Relaxed structures: LiS

In LiS, a fraction x of the S atoms was replaced by Te. Every composition used one cell of 8 atoms with 4 of these sites, and the atoms and the lattice relaxed.

LiS (P-1), relaxed in rev-vdW-DF2 (VASP):
{"group": "P-1", "cell": {"a": 4.126, "b": 4.259, "c": 5.034, "alpha": 65.45, "beta": 72.95, "gamma": 61.95}, "sites": [["Li", "2i", 0.2539, 0.3425, 0.7511], ["S", "2i", 0.417, 0.3218, 0.2088]]}

Li4TeS3 (P1), relaxed in PBEsol (our DFT code):
8
Lattice="-1.9226 -3.9173 -0.0341 -2.7675 1.9057 -4.8151 3.7155 -1.9789 -4.6514" pbc="T T T"
Li -1.983 -2.696 -6.069
Te 0.164 -4.389 -5.903
S -1.961 -0.299 -5.802
Li 2.473 -3.05 -5.539
S -1.165 0.356 -3.889
S 1.041 -3.669 -3.654
Li -3.246 -1.03 -3.712
Li 0.778 -1.185 -3.435

Li2TeS (Cm), relaxed in r2SCAN (our DFT code):
{"group": "Cm", "cell": {"a": 6.193, "b": 7.373, "c": 4.784, "beta": 120.97}, "sites": [["Li", "4b", 0.4781, 0.2896, 0.442], ["S", "2a", 0.2268, 0, 0.3205], ["Te", "2a", 0.317, 0.5, 0.7954]]}

Li2TeS (started in Cm), relaxed in PBEsol (our DFT code) (doubtful: it relaxed to a cell whose proportions differ from the given one's by over 8%):
8
Lattice="-2.5355 -4.8163 -0.435 -3.0199 1.4719 -4.302 3.7197 -2.3244 -4.2426" pbc="T T T"
Li -0.673 -4.664 -8.079
Li -2.492 -4.023 -5.637
Te -0.139 -5.534 -5.438
Li 2.145 -3.513 -5.389
Te -2.241 -1.228 -5.25
Li 0.245 -1.829 -3.589
S 0.817 -4.258 -3.483
S -1.285 0.049 -3.296

Li2TeS (Cm), relaxed in rev-vdW-DF2 (VASP):
{"group": "Cm", "cell": {"a": 6.153, "b": 7.407, "c": 4.684, "beta": 120.94}, "sites": [["Li", "4b", 0.4754, 0.2904, 0.4364], ["S", "2a", 0.2364, 0, 0.3343], ["Te", "2a", 0.3129, 0.5, 0.793]]}

Li4Te3S (P1), relaxed in PBEsol (our DFT code):
8
Lattice="-2.1343 -4.215 -0.1206 -2.9985 1.9144 -5.1567 3.949 -2.1421 -5.0017" pbc="T T T"
Li 0.361 -3.481 -8.666
Li -1.966 -3.414 -6.454
Te -2.39 -0.591 -6.437
S 0.182 -4.638 -6.301
Li 2.285 -2.957 -6.33
Te 1.094 -3.888 -3.995
Li 0.986 -1.165 -4.012
Te -1.338 0.222 -3.924

LiTe (P-1), relaxed in r2SCAN (our DFT code):
{"group": "P-1", "cell": {"a": 4.782, "b": 4.924, "c": 5.926, "alpha": 99.32, "beta": 104.81, "gamma": 118.81}, "sites": [["Li", "2i", 0.381, 0.6434, 0.7522], ["Te", "2i", 0.2884, 0.6985, 0.2349]]}

LiTe (P-1), relaxed in PBEsol (our DFT code):
{"group": "P-1", "cell": {"a": 4.754, "b": 4.837, "c": 5.801, "alpha": 101.15, "beta": 103.44, "gamma": 118.21}, "sites": [["Li", "2i", 0.3727, 0.6388, 0.7508], ["Te", "2i", 0.2936, 0.7028, 0.2439]]}

LiTe (P-1), relaxed in rev-vdW-DF2 (VASP):
{"group": "P-1", "cell": {"a": 4.755, "b": 4.857, "c": 5.902, "alpha": 100.48, "beta": 103.83, "gamma": 118.37}, "sites": [["Li", "2i", 0.3738, 0.6408, 0.7513], ["Te", "2i", 0.2937, 0.7012, 0.2419]]}
